Relaxed structures: TaNbNi2Si2

Hydrostatic pressure was applied to TaNbNi2Si2. The atoms and the lattice relaxed at each pressure.

TaNbNi2Si2 (Pmn21), at 4 GPa, relaxed in r2SCAN:
{"group": "Pmn2_1", "cell": {"a": 3.65, "b": 6.161, "c": 6.988}, "sites": [["Nb", "2a", 0, 0.2675, 0.6765], ["Ni", "2a", 0, 0.4038, 0.0692], ["Ni", "2a", 0, 0.9048, 0.4316], ["Si", "2a", 0, 0.0315, 0.1155], ["Si", "2a", 0, 0.532, 0.3844], ["Ta", "2a", 0, 0.7672, 0.8228]]}

TaNbNi2Si2 (Pmn21), at 4 GPa, relaxed in PBEsol:
{"group": "Pmn2_1", "cell": {"a": 3.644, "b": 6.131, "c": 6.966}, "sites": [["Nb", "2a", 0, 0.2678, 0.6767], ["Ni", "2a", 0, 0.4042, 0.0689], ["Ni", "2a", 0, 0.9054, 0.4319], ["Si", "2a", 0, 0.0308, 0.1158], ["Si", "2a", 0, 0.5318, 0.3841], ["Ta", "2a", 0, 0.7673, 0.8226]]}

TaNbNi2Si2 (Pmn21), at 4 GPa, relaxed in HSE06:
{"group": "Pmn2_1", "cell": {"a": 3.648, "b": 6.16, "c": 6.961}, "sites": [["Nb", "2a", 0, 0.2662, 0.6773], ["Ni", "2a", 0, 0.4063, 0.0708], ["Ni", "2a", 0, 0.9075, 0.43], ["Si", "2a", 0, 0.0328, 0.1136], ["Si", "2a", 0, 0.5341, 0.3863], ["Ta", "2a", 0, 0.7654, 0.8221]]}

TaNbNi2Si2 (Pmn21), at 4 GPa, relaxed in HISS:
{"group": "Pmn2_1", "cell": {"a": 3.638, "b": 6.144, "c": 6.926}, "sites": [["Nb", "2a", 0, 0.2651, 0.6779], ["Ni", "2a", 0, 0.4071, 0.0715], ["Ni", "2a", 0, 0.9082, 0.4292], ["Si", "2a", 0, 0.0338, 0.1125], ["Si", "2a", 0, 0.535, 0.3873], ["Ta", "2a", 0, 0.7642, 0.8216]]}

TaNbNi2Si2 (Pmn21), at 8 GPa, relaxed in r2SCAN:
{"group": "Pmn2_1", "cell": {"a": 3.632, "b": 6.128, "c": 6.951}, "sites": [["Nb", "2a", 0, 0.2675, 0.6766], ["Ni", "2a", 0, 0.4037, 0.0691], ["Ni", "2a", 0, 0.9048, 0.4317], ["Si", "2a", 0, 0.0314, 0.1155], ["Si", "2a", 0, 0.532, 0.3844], ["Ta", "2a", 0, 0.7672, 0.8227]]}

TaNbNi2Si2 (Pmn21), at 8 GPa, relaxed in PBEsol:
{"group": "Pmn2_1", "cell": {"a": 3.625, "b": 6.098, "c": 6.93}, "sites": [["Nb", "2a", 0, 0.2678, 0.6768], ["Ni", "2a", 0, 0.4041, 0.0688], ["Ni", "2a", 0, 0.9053, 0.432], ["Si", "2a", 0, 0.0306, 0.1159], ["Si", "2a", 0, 0.5317, 0.3841], ["Ta", "2a", 0, 0.7673, 0.8225]]}

TaNbNi2Si2 (Pmn21), at 8 GPa, relaxed in HSE06:
{"group": "Pmn2_1", "cell": {"a": 3.63, "b": 6.127, "c": 6.924}, "sites": [["Nb", "2a", 0, 0.2662, 0.6775], ["Ni", "2a", 0, 0.4063, 0.0707], ["Ni", "2a", 0, 0.9075, 0.43], ["Si", "2a", 0, 0.0327, 0.1136], ["Si", "2a", 0, 0.5341, 0.3863], ["Ta", "2a", 0, 0.7653, 0.8219]]}

TaNbNi2Si2 (Pmn21), at 8 GPa, relaxed in HISS:
{"group": "Pmn2_1", "cell": {"a": 3.621, "b": 6.112, "c": 6.892}, "sites": [["Nb", "2a", 0, 0.265, 0.678], ["Ni", "2a", 0, 0.4072, 0.0714], ["Ni", "2a", 0, 0.9082, 0.4293], ["Si", "2a", 0, 0.0338, 0.1125], ["Si", "2a", 0, 0.535, 0.3873], ["Ta", "2a", 0, 0.7642, 0.8215]]}

TaNbNi2Si2 (Pmn21), at 12 GPa, relaxed in r2SCAN:
{"group": "Pmn2_1", "cell": {"a": 3.614, "b": 6.097, "c": 6.917}, "sites": [["Nb", "2a", 0, 0.2675, 0.6768], ["Ni", "2a", 0, 0.4037, 0.069], ["Ni", "2a", 0, 0.9047, 0.4318], ["Si", "2a", 0, 0.0313, 0.1155], ["Si", "2a", 0, 0.532, 0.3844], ["Ta", "2a", 0, 0.7672, 0.8226]]}

TaNbNi2Si2 (Pmn21), at 12 GPa, relaxed in PBEsol:
{"group": "Pmn2_1", "cell": {"a": 3.608, "b": 6.068, "c": 6.896}, "sites": [["Nb", "2a", 0, 0.2678, 0.6769], ["Ni", "2a", 0, 0.404, 0.0687], ["Ni", "2a", 0, 0.9052, 0.4321], ["Si", "2a", 0, 0.0305, 0.116], ["Si", "2a", 0, 0.5317, 0.384], ["Ta", "2a", 0, 0.7674, 0.8224]]}

TaNbNi2Si2 (Pmn21), at 12 GPa, relaxed in HSE06:
{"group": "Pmn2_1", "cell": {"a": 3.614, "b": 6.096, "c": 6.891}, "sites": [["Nb", "2a", 0, 0.2662, 0.6776], ["Ni", "2a", 0, 0.4063, 0.0706], ["Ni", "2a", 0, 0.9074, 0.4301], ["Si", "2a", 0, 0.0326, 0.1137], ["Si", "2a", 0, 0.5341, 0.3863], ["Ta", "2a", 0, 0.7653, 0.8218]]}

TaNbNi2Si2 (Pmn21), at 12 GPa, relaxed in HISS:
{"group": "Pmn2_1", "cell": {"a": 3.604, "b": 6.082, "c": 6.86}, "sites": [["Nb", "2a", 0, 0.265, 0.6781], ["Ni", "2a", 0, 0.4072, 0.0713], ["Ni", "2a", 0, 0.9082, 0.4293], ["Si", "2a", 0, 0.0337, 0.1125], ["Si", "2a", 0, 0.5351, 0.3873], ["Ta", "2a", 0, 0.7642, 0.8214]]}

TaNbNi2Si2 (Pmn21), at 16 GPa, relaxed in r2SCAN:
{"group": "Pmn2_1", "cell": {"a": 3.598, "b": 6.068, "c": 6.885}, "sites": [["Nb", "2a", 0, 0.2675, 0.6768], ["Ni", "2a", 0, 0.4036, 0.0689], ["Ni", "2a", 0, 0.9046, 0.4319], ["Si", "2a", 0, 0.0312, 0.1156], ["Si", "2a", 0, 0.532, 0.3843], ["Ta", "2a", 0, 0.7672, 0.8225]]}

TaNbNi2Si2 (Pmn21), at 16 GPa, relaxed in PBEsol:
{"group": "Pmn2_1", "cell": {"a": 3.592, "b": 6.039, "c": 6.864}, "sites": [["Nb", "2a", 0, 0.2679, 0.677], ["Ni", "2a", 0, 0.4039, 0.0685], ["Ni", "2a", 0, 0.905, 0.4321], ["Si", "2a", 0, 0.0304, 0.1161], ["Si", "2a", 0, 0.5316, 0.3839], ["Ta", "2a", 0, 0.7674, 0.8224]]}

TaNbNi2Si2 (Pmn21), at 16 GPa, relaxed in HSE06:
{"group": "Pmn2_1", "cell": {"a": 3.598, "b": 6.067, "c": 6.859}, "sites": [["Nb", "2a", 0, 0.2662, 0.6777], ["Ni", "2a", 0, 0.4062, 0.0705], ["Ni", "2a", 0, 0.9073, 0.4302], ["Si", "2a", 0, 0.0325, 0.1137], ["Si", "2a", 0, 0.5341, 0.3863], ["Ta", "2a", 0, 0.7654, 0.8217]]}

TaNbNi2Si2 (Pmn21), at 16 GPa, relaxed in HISS:
{"group": "Pmn2_1", "cell": {"a": 3.589, "b": 6.055, "c": 6.83}, "sites": [["Nb", "2a", 0, 0.2651, 0.6782], ["Ni", "2a", 0, 0.4071, 0.0712], ["Ni", "2a", 0, 0.9082, 0.4294], ["Si", "2a", 0, 0.0337, 0.1125], ["Si", "2a", 0, 0.5351, 0.3873], ["Ta", "2a", 0, 0.7642, 0.8214]]}
